Magnetic moments of BiNiWO6 (C2/m)

The starting structure is that of Bi2WO6 (C2/m), with the Bi on one of its sites replaced by Ni.

VASP relaxed the atoms and the lattice in PBE+U, with PBE PAW potentials (O, Ni_pv, W_sv, Bi), a 520 eV cutoff, Gaussian smearing of 0.05 eV, U = 6.2 eV on Ni d, U = 6.2 eV on W d and 6×3×6 k-points along the computed cell's own vectors. r2SCAN was run once at that geometry, with no U, from the same starting spins. The spins are collinear and spin–orbit coupling is left out, so no moment has an orbital part. An atom's moment is the part within a sphere round it, so the atoms' moments needn't add up to the cell's. In a test, such moments on V to Ni lay typically 0.2 to 0.4 μB from measured ordered moments. In a test, a search of spin orders like the one below ended with antiparallel spins for three in four known antiferromagnets, and with parallel ones for seven in eight ferromagnets.

Computing times, on virtual CPUs of a shared Intel Xeon server
Method | k-points | Work | Runs | Total CPU time
PBE+U (VASP) | 6×3×6 | 1 cell of 18 atoms, relaxed | 12 | 7.9 h
r2SCAN (VASP) | 6×3×6 | 1 cell of 18 atoms, fixed geometry | 1 | 60 min
A total includes any relaxation, mostly from another method's geometry, and further runs for band edges, spin states, other properties or references, whose cells and meshes can differ.

A machine-learned potential finds that the relaxed structure, once disturbed, distorts and gains about 44 meV per atom or more. In a metal, r2SCAN tends to overstate moments. The PBE+U formation energy is against the pure elements, each relaxed by the same method but with no U on Ni or W. It includes the fitted corrections of Wang et al. (2021) that the Materials Project uses: −0.687 eV for each O, −2.541 eV for each Ni and −4.438 eV for each W. In a test on known compounds, such values lay typically 0.05 eV per atom from measured enthalpies, and over 0.18 in one case of ten. It doesn't show whether the crystal is stable against other compounds.

The crystal is monoclinic (C2/m). Its 18-atom cell in POSCAR format:
BiNiWO6
1.0
0 3.7736 0
-1.9493 0 7.8633
7.9477 -1.8868 -0.2411
O Ni W Bi
12 2 2 2
Direct
0.2606 0.1383 0.5211
0.2694 0.6281 0.5387
0.083 0.5387 0.166
0.7306 0.3719 0.4613
0.9093 0.8002 0.8186
0.0998 0.888 0.1996
0.917 0.4613 0.834
0.9002 0.112 0.8004
0.7394 0.8617 0.4789
0.0907 0.1998 0.1814
0.496 0.3026 0.9921
0.504 0.6974 0.0079
0.2888 0.3944 0.5775
0.7112 0.6056 0.4225
0.0001 0.3045 0.0001
0.9999 0.6955 0.9999
0.6675 0.0798 0.3349
0.3325 0.9202 0.6651

Spin moments in μB, in the same order of atoms:
PBE+U: −0.03 −0.08 0.01 −0.08 −0.01 −0.02 0.01 −0.02 −0.03 −0.01 0.00 0.00 1.75 1.75 0.00 0.00 −0.01 −0.01
r2SCAN: 0.12 0.17 0.05 0.17 0.02 0.06 0.05 0.06 0.12 0.02 0.02 0.02 1.64 1.64 −0.01 −0.01 0.03 0.03

Net spin moment of the 18-atom cell: PBE+U gives 3.26 μB, r2SCAN gives 4.39 μB
Formation energy: PBE+U gives −1.636 eV/atom
Volume: PBE+U gives 13.00 Å³ per atom

In PBE+U the state given has parallel spins, and no gap or one of under 0.1 eV. Its spins started with sizes of 3 μB on Ni and 0.6 μB on W. The crystal was first relaxed from a start with parallel spins, and one other pattern of signs was then tried at that geometry. The first state is the one given. The other had antiparallel spins that cancel, and lay 23 meV per atom of Ni above it. An order that wasn't tried may lie lower. The relaxation kept the symmetry of the atoms and their starting spins. Any distortions of under 0.02 Å were then averaged out. r2SCAN reached another spin state than PBE+U did.